Relaxed structures: Pd2Cu2InSn

Biaxial strain was applied to Pd2Cu2InSn in the (110) plane. Positive strain is tensile. The atoms and the rest of the lattice relaxed, so that the only stress is the imposed one.

Pd2Cu2InSn (I4mm), relaxed in r2SCAN:
{"group": "I4mm", "cell": {"a": 3.795, "c": 13.831}, "sites": [["Cu", "4b", 0, 0.5, 0.001], ["In", "2a", 0, 0, 0.6669], ["Pd", "2a", 0, 0, 0.1303], ["Pd", "2a", 0, 0, 0.8721], ["Sn", "2a", 0, 0, 0.3288]]}

Pd2Cu2InSn (I4mm), relaxed in PBEsol:
{"group": "I4mm", "cell": {"a": 3.761, "c": 13.831}, "sites": [["Cu", "4b", 0, 0.5, 0.0011], ["In", "2a", 0, 0, 0.6686], ["Pd", "2a", 0, 0, 0.1293], ["Pd", "2a", 0, 0, 0.8728], ["Sn", "2a", 0, 0, 0.3272]]}

Pd2Cu2InSn (I4mm), relaxed in r2SCAN+rVV10:
{"group": "I4mm", "cell": {"a": 3.776, "c": 13.772}, "sites": [["Cu", "4b", 0, 0.5, 0.001], ["In", "2a", 0, 0, 0.667], ["Pd", "2a", 0, 0, 0.1304], ["Pd", "2a", 0, 0, 0.8719], ["Sn", "2a", 0, 0, 0.3287]]}

Pd2Cu2InSn (I4mm), relaxed in HSE06:
{"group": "I4mm", "cell": {"a": 3.778, "c": 14.102}, "sites": [["Cu", "4b", 0, 0.5, 0.0014], ["In", "2a", 0, 0, 0.6666], ["Pd", "2a", 0, 0, 0.1324], ["Pd", "2a", 0, 0, 0.8713], ["Sn", "2a", 0, 0, 0.327]]}

Pd2Cu2InSn (I4mm), -0.8% biaxial strain in the (110) plane, relaxed in r2SCAN:
{"group": "Fmm2", "cell": {"a": 5.324, "b": 5.41, "c": 13.721}, "sites": [["Cu", "8b", 0.25, 0.25, 0.0009], ["In", "4a", 0, 0, 0.6663], ["Pd", "4a", 0, 0, 0.1307], ["Pd", "4a", 0, 0, 0.8716], ["Sn", "4a", 0, 0, 0.3297]]}

Pd2Cu2InSn (I4mm), -0.8% biaxial strain in the (110) plane, relaxed in PBEsol:
{"group": "Fmm2", "cell": {"a": 5.276, "b": 5.356, "c": 13.72}, "sites": [["Cu", "8b", 0.25, 0.25, 0.001], ["In", "4a", 0, 0, 0.6681], ["Pd", "4a", 0, 0, 0.1297], ["Pd", "4a", 0, 0, 0.8724], ["Sn", "4a", 0, 0, 0.3279]]}

Pd2Cu2InSn (I4mm), -0.8% biaxial strain in the (110) plane, relaxed in r2SCAN+rVV10:
{"group": "Fmm2", "cell": {"a": 5.3, "b": 5.385, "c": 13.652}, "sites": [["Cu", "8b", 0.25, 0.25, 0.0008], ["In", "4a", 0, 0, 0.6662], ["Pd", "4a", 0, 0, 0.1309], ["Pd", "4a", 0, 0, 0.8713], ["Sn", "4a", 0, 0, 0.3299]]}

Pd2Cu2InSn (I4mm), -0.8% biaxial strain in the (110) plane, relaxed in HSE06:
{"group": "Fmm2", "cell": {"a": 5.3, "b": 5.375, "c": 13.988}, "sites": [["Cu", "8b", 0.25, 0.25, 0.0013], ["In", "4a", 0, 0, 0.6663], ["Pd", "4a", 0, 0, 0.1327], ["Pd", "4a", 0, 0, 0.8708], ["Sn", "4a", 0, 0, 0.3277]]}

Pd2Cu2InSn (I4mm), +0.8% biaxial strain in the (110) plane, relaxed in r2SCAN:
{"group": "Fmm2", "cell": {"a": 5.331, "b": 5.41, "c": 13.942}, "sites": [["Cu", "8b", 0.25, 0.25, 0.4989], ["In", "4a", 0, 0, 0.3327], ["Pd", "4a", 0, 0, 0.1274], ["Pd", "4a", 0, 0, 0.8701], ["Sn", "4a", 0, 0, 0.672]]}

Pd2Cu2InSn (I4mm), +0.8% biaxial strain in the (110) plane, relaxed in PBEsol:
{"group": "Fmm2", "cell": {"a": 5.284, "b": 5.361, "c": 13.941}, "sites": [["Cu", "8b", 0.25, 0.25, 0.4989], ["In", "4a", 0, 0, 0.331], ["Pd", "4a", 0, 0, 0.1267], ["Pd", "4a", 0, 0, 0.8711], ["Sn", "4a", 0, 0, 0.6735]]}

Pd2Cu2InSn (I4mm), +0.8% biaxial strain in the (110) plane, relaxed in r2SCAN+rVV10:
{"group": "Fmm2", "cell": {"a": 5.305, "b": 5.385, "c": 13.872}, "sites": [["Cu", "8b", 0.25, 0.25, 0.4989], ["In", "4a", 0, 0, 0.3325], ["Pd", "4a", 0, 0, 0.1276], ["Pd", "4a", 0, 0, 0.87], ["Sn", "4a", 0, 0, 0.672]]}

Pd2Cu2InSn (I4mm), +0.8% biaxial strain in the (110) plane, relaxed in HSE06:
{"group": "Fmm2", "cell": {"a": 5.313, "b": 5.386, "c": 14.213}, "sites": [["Cu", "8b", 0.25, 0.25, 0.4985], ["In", "4a", 0, 0, 0.3331], ["Pd", "4a", 0, 0, 0.1282], ["Pd", "4a", 0, 0, 0.8679], ["Sn", "4a", 0, 0, 0.6737]]}

Pd2Cu2InSn (I4mm), +1.6% biaxial strain in the (110) plane, relaxed in r2SCAN:
{"group": "Fmm2", "cell": {"a": 5.297, "b": 5.453, "c": 14.053}, "sites": [["Cu", "8b", 0.25, 0.25, 0.4988], ["In", "4a", 0, 0, 0.3324], ["Pd", "4a", 0, 0, 0.1268], ["Pd", "4a", 0, 0, 0.8705], ["Sn", "4a", 0, 0, 0.6727]]}

Pd2Cu2InSn (I4mm), +1.6% biaxial strain in the (110) plane, relaxed in PBEsol:
{"group": "Fmm2", "cell": {"a": 5.251, "b": 5.403, "c": 14.052}, "sites": [["Cu", "8b", 0.25, 0.25, 0.4988], ["In", "4a", 0, 0, 0.3307], ["Pd", "4a", 0, 0, 0.1261], ["Pd", "4a", 0, 0, 0.8715], ["Sn", "4a", 0, 0, 0.6742]]}

Pd2Cu2InSn (I4mm), +1.6% biaxial strain in the (110) plane, relaxed in r2SCAN+rVV10:
{"group": "Fmm2", "cell": {"a": 5.272, "b": 5.428, "c": 13.983}, "sites": [["Cu", "8b", 0.25, 0.25, 0.4988], ["In", "4a", 0, 0, 0.3322], ["Pd", "4a", 0, 0, 0.127], ["Pd", "4a", 0, 0, 0.8704], ["Sn", "4a", 0, 0, 0.6728]]}

Pd2Cu2InSn (I4mm), +1.6% biaxial strain in the (110) plane, relaxed in HSE06:
{"group": "Fmm2", "cell": {"a": 5.281, "b": 5.428, "c": 14.326}, "sites": [["Cu", "8b", 0.25, 0.25, 0.4985], ["In", "4a", 0, 0, 0.3325], ["Pd", "4a", 0, 0, 0.1275], ["Pd", "4a", 0, 0, 0.8685], ["Sn", "4a", 0, 0, 0.6746]]}

Pd2Cu2InSn (I4mm), +1.6% biaxial strain in the (110) plane, other dimensions held, relaxed in r2SCAN:
{"group": "Fmm2", "cell": {"a": 5.367, "b": 5.453, "c": 14.053}, "sites": [["Cu", "8b", 0.25, 0.25, 0.4988], ["In", "4a", 0, 0, 0.333], ["Pd", "4a", 0, 0, 0.1267], ["Pd", "4a", 0, 0, 0.8705], ["Sn", "4a", 0, 0, 0.6721]]}

Pd2Cu2InSn (I4mm), +1.6% biaxial strain in the (110) plane, other dimensions held, relaxed in PBEsol:
{"group": "Fmm2", "cell": {"a": 5.318, "b": 5.403, "c": 14.052}, "sites": [["Cu", "8b", 0.25, 0.25, 0.4988], ["In", "4a", 0, 0, 0.3313], ["Pd", "4a", 0, 0, 0.126], ["Pd", "4a", 0, 0, 0.8715], ["Sn", "4a", 0, 0, 0.6735]]}

Pd2Cu2InSn (I4mm), +1.6% biaxial strain in the (110) plane, other dimensions held, relaxed in r2SCAN+rVV10:
{"group": "Fmm2", "cell": {"a": 5.342, "b": 5.428, "c": 13.983}, "sites": [["Cu", "8b", 0.25, 0.25, 0.4989], ["In", "4a", 0, 0, 0.3329], ["Pd", "4a", 0, 0, 0.127], ["Pd", "4a", 0, 0, 0.8704], ["Sn", "4a", 0, 0, 0.6721]]}

Pd2Cu2InSn (I4mm), +1.6% biaxial strain in the (110) plane, other dimensions held, relaxed in HSE06:
{"group": "Fmm2", "cell": {"a": 5.343, "b": 5.428, "c": 14.326}, "sites": [["Cu", "8b", 0.25, 0.25, 0.4984], ["In", "4a", 0, 0, 0.3336], ["Pd", "4a", 0, 0, 0.1276], ["Pd", "4a", 0, 0, 0.8681], ["Sn", "4a", 0, 0, 0.6738]]}
